Relaxed structures: Ti2TaMo6

One point defect at a time was put into Ti2TaMo6: Ti vacancy; Mo vacancy (14-fold site). The perfect cell has 27 atoms. Its lattice was held, and the atoms relaxed.

Ti2TaMo6 (C2/m), relaxed in PBEsol:
{"group": "C2/m", "cell": {"a": 7.744, "b": 13.198, "c": 2.747, "beta": 91.17}, "sites": [["Mo", "4g", 0, 0.3313, 0], ["Mo", "8j", 0.1679, 0.1686, 0.3311], ["Ta", "2a", 0, 0, 0], ["Ti", "4i", 0.1633, 0.5, 0.3291]]}

Ti2TaMo6 (C2/m), relaxed in r2SCAN+rVV10:
{"group": "C2/m", "cell": {"a": 7.795, "b": 13.246, "c": 2.759, "beta": 91.19}, "sites": [["Mo", "4g", 0, 0.3309, 0], ["Mo", "8j", 0.1678, 0.1686, 0.3305], ["Ta", "2a", 0, 0, 0], ["Ti", "4i", 0.1635, 0.5, 0.3303]]}

A neutral Ti vacancy in Ti2TaMo6 (C2/m), 27-atom cell, relaxed in r2SCAN:
26
Lattice="-3.9666 -6.6391 2.7643 -3.9666 6.6391 2.7643 -7.7523 0 -2.7725" pbc="T T T"
Ta -7.728 0 -2.741
Ti -5.017 0 -0.999
Mo -9.106 -2.235 -0.915
Mo -9.106 2.235 -0.915
Mo -7.795 -4.415 0.007
Mo -11.711 -2.247 0.002
Ta -7.805 0 0.019
Mo -11.711 2.247 0.002
Mo -7.795 4.415 0.007
Mo -10.421 -4.413 0.914
Mo -6.518 -2.234 0.912
Ti -2.6 0 0.864
Mo -6.518 2.234 0.912
Mo -10.421 4.413 0.914
Ti -10.485 0 1.041
Mo -5.297 -4.441 1.834
Mo -9.156 -2.27 1.829
Ti -13.147 0 1.766
Ti -5.215 0 1.793
Mo -9.156 2.27 1.829
Mo -5.297 4.441 1.834
Mo -7.88 -4.35 2.793
Ta -7.951 0 2.793
Mo -7.88 4.35 2.793
Mo -6.588 -2.233 3.664
Mo -6.588 2.233 3.664

A neutral Ti vacancy in Ti2TaMo6 (C2/m), 27-atom cell, relaxed in PBEsol:
26
Lattice="-3.9312 -6.5989 2.7422 -3.9312 6.5989 2.7422 -7.6855 0 -2.7538" pbc="T T T"
Ta -7.664 0 -2.726
Ti -4.986 0 -0.979
Mo -9.027 -2.222 -0.915
Mo -9.027 2.222 -0.915
Mo -7.726 -4.395 0.004
Mo -11.609 -2.226 -0.004
Ta -7.743 0 0.013
Mo -11.609 2.226 -0.004
Mo -7.726 4.395 0.004
Ti -2.583 0 0.849
Mo -10.33 -4.386 0.905
Mo -6.462 -2.218 0.905
Mo -6.462 2.218 0.905
Mo -10.33 4.386 0.905
Ti -10.393 0 1.019
Mo -5.247 -4.41 1.818
Mo -9.077 -2.254 1.813
Ti -13.013 0 1.76
Ti -5.167 0 1.79
Mo -9.077 2.254 1.813
Mo -5.247 4.41 1.818
Mo -7.809 -4.331 2.765
Ta -7.885 0 2.766
Mo -7.809 4.331 2.765
Mo -6.528 -2.217 3.638
Mo -6.528 2.217 3.638

A neutral Ti vacancy in Ti2TaMo6 (C2/m), 27-atom cell, relaxed in r2SCAN+rVV10:
26
Lattice="-3.9573 -6.6228 2.7554 -3.9573 6.6228 2.7554 -7.7356 0 -2.7656" pbc="T T T"
Ta -7.712 0 -2.735
Ti -5.003 0 -0.998
Mo -9.086 -2.228 -0.914
Mo -9.086 2.228 -0.914
Mo -7.776 -4.408 0.006
Mo -11.685 -2.239 0
Ta -7.788 0 0.017
Mo -11.685 2.239 0
Mo -7.776 4.408 0.006
Mo -10.399 -4.402 0.909
Mo -6.503 -2.228 0.908
Ti -2.596 0 0.86
Mo -6.503 2.228 0.908
Mo -10.399 4.402 0.909
Ti -10.462 0 1.038
Mo -5.286 -4.433 1.827
Mo -9.135 -2.263 1.822
Ti -13.117 0 1.759
Ti -5.203 0 1.788
Mo -9.135 2.263 1.822
Mo -5.286 4.433 1.827
Mo -7.863 -4.341 2.784
Ta -7.934 0 2.783
Mo -7.863 4.341 2.784
Mo -6.572 -2.227 3.653
Mo -6.572 2.227 3.653

A neutral Mo vacancy (14-fold site) in Ti2TaMo6 (C2/m), 27-atom cell, relaxed in r2SCAN:
26
Lattice="-3.9666 -6.6391 2.7643 -3.9666 6.6391 2.7643 -7.7523 0 -2.7725" pbc="T T T"
Ta -7.749 0.012 -2.747
Ti -5.139 -0.04 -0.977
Mo -9.11 -2.247 -0.919
Mo -9.099 2.253 -0.91
Mo -7.82 -4.382 0.003
Mo -11.717 -2.253 -0.001
Ta -7.777 0.059 0.029
Mo -11.712 2.264 -0.012
Mo -7.786 4.358 0.001
Mo -10.43 -4.412 0.935
Mo -6.52 -2.208 0.909
Ti -10.465 -0.011 0.907
Ti -2.651 -0.006 0.918
Mo -10.429 4.396 0.912
Mo -5.256 -4.391 1.849
Ti -13.06 0.03 1.805
Ti -5.279 0.086 1.797
Mo -9.158 2.222 1.845
Mo -5.277 4.356 1.845
Mo -9.177 -2.264 1.868
Mo -7.855 4.363 2.742
Mo -7.868 -4.399 2.76
Ta -7.891 -0.009 2.799
Mo -6.577 -2.238 3.674
Ti -10.516 -0.013 3.674
Mo -6.577 2.239 3.668

A neutral Mo vacancy (14-fold site) in Ti2TaMo6 (C2/m), 27-atom cell, relaxed in PBEsol:
26
Lattice="-3.9312 -6.5989 2.7422 -3.9312 6.5989 2.7422 -7.6855 0 -2.7538" pbc="T T T"
Ta -7.683 0.008 -2.73
Ti -5.092 -0.033 -0.963
Mo -9.029 -2.231 -0.917
Mo -9.023 2.238 -0.908
Mo -7.748 -4.363 -0.001
Mo -11.616 -2.233 -0.004
Ta -7.71 0.062 0.027
Mo -7.716 4.338 0
Mo -10.34 -4.385 0.921
Mo -6.463 -2.195 0.903
Ti -10.376 -0.011 0.89
Ti -2.627 -0.007 0.907
Mo -10.337 4.37 0.904
Mo -5.212 -4.365 1.832
Mo -9.094 -2.247 1.846
Ti -12.939 0.024 1.796
Ti -5.229 0.083 1.789
Mo -9.075 2.209 1.826
Mo -5.235 4.327 1.824
Mo -7.802 -4.382 2.737
Mo -3.925 2.241 2.738
Mo -7.789 4.346 2.724
Ta -7.822 -0.008 2.775
Mo -6.519 -2.225 3.647
Ti -10.426 -0.012 3.638
Mo -6.516 2.224 3.644

A neutral Mo vacancy (14-fold site) in Ti2TaMo6 (C2/m), 27-atom cell, relaxed in r2SCAN+rVV10:
26
Lattice="-3.9573 -6.6228 2.7554 -3.9573 6.6228 2.7554 -7.7356 0 -2.7656" pbc="T T T"
Ta -7.732 0.012 -2.74
Ti -5.127 -0.04 -0.975
Mo -9.09 -2.24 -0.918
Mo -9.08 2.246 -0.909
Mo -7.804 -4.374 0.002
Mo -11.691 -2.246 -0.004
Ta -7.758 0.061 0.029
Mo -11.685 2.256 -0.015
Mo -7.768 4.346 -0.001
Mo -10.406 -4.404 0.936
Mo -6.506 -2.203 0.906
Ti -10.442 -0.011 0.903
Ti -2.645 -0.006 0.915
Mo -10.407 4.386 0.908
Mo -5.243 -4.381 1.843
Ti -13.031 0.03 1.797
Ti -5.269 0.09 1.789
Mo -9.135 2.215 1.838
Mo -5.266 4.344 1.838
Mo -9.156 -2.257 1.86
Mo -7.838 4.355 2.733
Mo -7.852 -4.39 2.75
Ta -7.873 -0.009 2.79
Mo -6.561 -2.231 3.662
Ti -10.493 -0.012 3.662
Mo -6.561 2.232 3.651
